Relaxed structures: LiI

The outermost plane of Li on both faces of a (110) film of LiI was replaced by Na, Cu or Ag. The film has 10 atoms in its cell. They relaxed, at the in-plane lattice that an earlier step gave it.

A (110) film of LiI, about 10 Å thick, relaxed in PBEsol (VASP):
10
Lattice="4.1736 0 0 0 5.9024 0 0 0 21.3654" pbc="T T F"
I 2.087 0 6.442
Li 2.087 2.951 6.825
Li 0 0 8.402
I 0 2.951 8.613
I 2.087 0 10.683
Li 2.087 2.951 10.683
I 0 2.951 12.753
Li 0 0 12.963
Li 2.087 2.951 14.541
I 2.087 0 14.923

A (110) film of LiI, about 10 Å thick, with Na for the outermost Li, relaxed in PBEsol (VASP):
10
Lattice="4.1736 0 0 0 5.9024 0 0 0 21.4827" pbc="T T F"
I 2.087 0 6.381
Na 2.087 2.951 6.527
Li 0 0 8.505
I 0 2.951 8.728
I 2.087 0 10.741
Li 2.087 2.951 10.741
I 0 2.951 12.755
Li 0 0 12.978
Na 2.087 2.951 14.956
I 2.087 0 15.102

A (110) film of LiI, about 10 Å thick, with Cu for the outermost Li, relaxed in PBEsol (VASP):
10
Lattice="4.1736 0 0 0 5.9024 0 0 0 21.4827" pbc="T T F"
I 2.087 0 6.558
Cu 2.087 2.951 7.215
Li 0 0 8.409
I 0 2.951 8.616
I 2.087 0 10.741
Li 2.087 2.951 10.741
I 0 2.951 12.867
Li 0 0 13.074
Cu 2.087 2.951 14.268
I 2.087 0 14.925

A (110) film of LiI, about 10 Å thick, with Ag for the outermost Li, relaxed in PBEsol (VASP):
10
Lattice="4.1736 0 0 0 5.9024 0 0 0 21.4827" pbc="T T F"
I 2.087 0 6.437
Ag 2.087 2.951 6.796
Li 0 0 8.441
I 0 2.951 8.704
I 2.087 0 10.741
Li 2.087 2.951 10.741
I 0 2.951 12.779
Li 0 0 13.042
Ag 2.087 2.951 14.687
I 2.087 0 15.045
